Relaxed structures: AuSn8Sb

Biaxial strain was applied to AuSn8Sb in the (010) plane. Positive strain is tensile. Indices refer to the conventional cell of the ordered crystal (C222). The atoms and the rest of the lattice relaxed, so that the only stress is the imposed one.

AuSn8Sb (C222), -0.75% biaxial strain in the (010) plane, relaxed in PBEsol (GPAW) (doubtful: the k-mesh, or the interpolation on it, may be too coarse):
{"group": "C222", "cell": {"a": 6.371, "b": 12.131, "c": 6.832}, "sites": [["Au", "2a", 0, 0, 0], ["Sb", "2c", 0, 0.5, 0.5], ["Sn", "8l", 0.135, 0.141, 0.6834], ["Sn", "8l", 0.1658, 0.3646, 0.15]]}

AuSn8Sb (C222), +0.75% biaxial strain in the (010) plane, relaxed in PBEsol (GPAW) (doubtful: the k-mesh, or the interpolation on it, may be too coarse):
{"group": "C222", "cell": {"a": 6.467, "b": 11.879, "c": 6.935}, "sites": [["Au", "2a", 0, 0, 0], ["Sb", "2c", 0, 0.5, 0.5], ["Sn", "8l", 0.1298, 0.1408, 0.6838], ["Sn", "8l", 0.1634, 0.3669, 0.1495]]}

AuSn8Sb (C222), +1.5% biaxial strain in the (010) plane, relaxed in PBEsol (GPAW) (doubtful: the k-mesh, or the interpolation on it, may be too coarse):
{"group": "C222", "cell": {"a": 6.515, "b": 11.724, "c": 6.987}, "sites": [["Au", "2a", 0, 0, 0], ["Sb", "2c", 0, 0.5, 0.5], ["Sn", "8l", 0.1266, 0.1412, 0.6838], ["Sn", "8l", 0.1617, 0.3685, 0.15]]}

AuSn8Sb (C222), +1.5% biaxial strain in the (010) plane, other dimensions held, relaxed in PBEsol (GPAW) (doubtful: the k-mesh, or the interpolation on it, may be too coarse):
{"group": "C222", "cell": {"a": 6.515, "b": 12.009, "c": 6.987}, "sites": [["Au", "2a", 0, 0, 0], ["Sb", "2c", 0, 0.5, 0.5], ["Sn", "8l", 0.1306, 0.1404, 0.6848], ["Sn", "8l", 0.165, 0.3673, 0.1486]]}
